Relaxed structures: Pb2SSe

Biaxial strain was applied to Pb2SSe in the (010) plane. Positive strain is tensile. Indices refer to the conventional cell of the ordered crystal (P2/m). On the cubic axes of the simpler crystal in which S and Se aren't told apart, (010) is of the type {110}. The atoms and the rest of the lattice relaxed, so that the only stress is the imposed one.

Pb2SSe (P2/m), -1% biaxial strain in the (010) plane, relaxed in PBEsol:
{"group": "P2/m", "cell": {"a": 7.276, "b": 4.277, "c": 10.292, "beta": 90.01}, "sites": [["Pb", "1a", 0, 0, 0], ["Pb", "1e", 0.5, 0.5, 0], ["Pb", "2m", 0.3441, 0, 0.3363], ["Pb", "2n", 0.1774, 0.5, 0.6697], ["S", "1h", 0.5, 0.5, 0.5], ["S", "2m", 0.3335, 0, 0.8372], ["Se", "1c", 0, 0, 0.5], ["Se", "2n", 0.1668, 0.5, 0.1708]]}

Pb2SSe (P2/m), +1% biaxial strain in the (010) plane, relaxed in PBEsol:
{"group": "P2/m", "cell": {"a": 7.423, "b": 4.212, "c": 10.5, "beta": 90.01}, "sites": [["Pb", "1a", 0, 0, 0], ["Pb", "1e", 0.5, 0.5, 0], ["Pb", "2m", 0.3432, 0, 0.3368], ["Pb", "2n", 0.1767, 0.5, 0.6702], ["S", "1h", 0.5, 0.5, 0.5], ["S", "2m", 0.3335, 0, 0.8369], ["Se", "1c", 0, 0, 0.5], ["Se", "2n", 0.1669, 0.5, 0.1705]]}

Pb2SSe (P2/m), +2% biaxial strain in the (010) plane, relaxed in PBEsol:
{"group": "P2/m", "cell": {"a": 7.497, "b": 4.182, "c": 10.604, "beta": 90.01}, "sites": [["Pb", "1a", 0, 0, 0], ["Pb", "1e", 0.5, 0.5, 0], ["Pb", "2m", 0.3427, 0, 0.3373], ["Pb", "2n", 0.1763, 0.5, 0.6707], ["S", "1h", 0.5, 0.5, 0.5], ["S", "2m", 0.3335, 0, 0.8368], ["Se", "1c", 0, 0, 0.5], ["Se", "2n", 0.167, 0.5, 0.1703]]}

Pb2SSe (P2/m), +2% biaxial strain in the (010) plane, other dimensions held, relaxed in PBEsol:
{"group": "P2/m", "cell": {"a": 7.497, "b": 4.244, "c": 10.604, "beta": 90.01}, "sites": [["Pb", "1a", 0, 0, 0], ["Pb", "1e", 0.5, 0.5, 0], ["Pb", "2m", 0.3428, 0, 0.337], ["Pb", "2n", 0.1764, 0.5, 0.6704], ["S", "1h", 0.5, 0.5, 0.5], ["S", "2m", 0.3336, 0, 0.8366], ["Se", "1c", 0, 0, 0.5], ["Se", "2n", 0.167, 0.5, 0.1702]]}
